Orthorhombic Cs3AsO4 from first principles

This crystal was modelled from Cs3BiO4 (Imm2) by replacing Bi by As.

The geometry is from HSE06 (VASP, 520 eV cutoff) under symmetry constraints. Single-point runs followed with mBJ (VASP). Values from r2SCAN (VASP) and the machine-learned potential MACE-MPA-0+D3(BJ) follow a separate relaxation.

Computing times, on virtual CPUs of a shared Intel Xeon server
Method | k-points | One run
HSE06 (VASP) | 3×3×3 | 4.8 min on 6 CPUs
r2SCAN (VASP) | 5×5×5 | 4.1 min on 1 CPU
mBJ (VASP) | 5×5×5 | 3.6 min on 1 CPU
B1WC (VASP) | 3×3×3 | 2.7 min on 6 CPUs
HSE06+BSE (VASP) | 5×5×5 | 19 min on 16 CPUs
MACE-MPA-0+D3(BJ) | n/a | under 1 s on 1 CPU
One run is the wall time to compute the 8-atom cell from scratch, at fixed geometry with those k-points, plus any analysis of its bands, orbitals and charges, which differs between methods. Semilocal runs correct the energies, forces and stresses of HSE06 (VASP) for a coarse k-mesh, and a single run's time leaves them out. The time of a method with +BSE in its name includes its semilocal bands and screening, but not the run whose gap it borrows.

A machine-learned potential finds that this structure, once disturbed, distorts and gains at least 11 meV per atom. The HSE06 k-mesh is coarse, which can put its gap about 0.05 eV off.

Property | Method and value
Band gap (eV) | HSE06 gives 4.92, r2SCAN gives 4.05, mBJ gives 5.69
Formation energy (eV/atom) | HSE06 gives −1.711, r2SCAN gives −1.853, MACE-MPA-0+D3(BJ) gives −1.858
Volume per atom (Å³) | HSE06 gives 24.50, r2SCAN gives 24.07, MACE-MPA-0+D3(BJ) gives 24.13
Bulk modulus (GPa) | MACE-MPA-0+D3(BJ) gives 25
Harmonic-mean electron mass (m_e) | r2SCAN gives 0.418, mBJ gives 0.505

In HSE06 the gap is direct; the valence edge is mainly O p; the conduction edge is mainly Cs s and O s. Excitons were added by the Bethe-Salpeter equation (HSE06+BSE, in VASP), on r2SCAN bands moved rigidly to the gap of HSE06. In tests, such excitons' binding energies lay 10 to 90% above those of published calculations. The ions are held still. In a polar crystal their screening weakens the real binding, at times severalfold if it is well under 1 eV. The equation's k-mesh and limited bands can put its refractive index 5% off, or 10% near the absorption edge. HSE06's gap is often 1 to 3 eV too narrow in a wide-gap crystal, and about 1 eV in a thin film, which puts the excitons too low by as much, and an index up to 15% too high. In HSE06+BSE, the lowest direct exciton's binding energy is 1.08 eV and the mean refractive index at 589 nm is 1.76. The binding energy counts from the smallest direct gap, and that exciton is dark or weak.

At 0 K, MACE-MPA-0+D3(BJ) finds a vibration that is very soft or unstable.

data_Cs3AsO4
_symmetry_space_group_name_H-M 'Imm2'
_symmetry_Int_Tables_number 44
_cell_length_a 6.474
_cell_length_b 8.925
_cell_length_c 6.784
_cell_angle_alpha 90
_cell_angle_beta 90
_cell_angle_gamma 90
loop_
_atom_site_label
_atom_site_fract_x
_atom_site_fract_y
_atom_site_fract_z
O1 0.2864 0 0.3157
O2 0 0.3422 0.1036
Cs1 0 0 0.0139
Cs2 0 0.2408 0.5083
As1 0.5 0 0.4627

As has 4 O at 1.70 Å.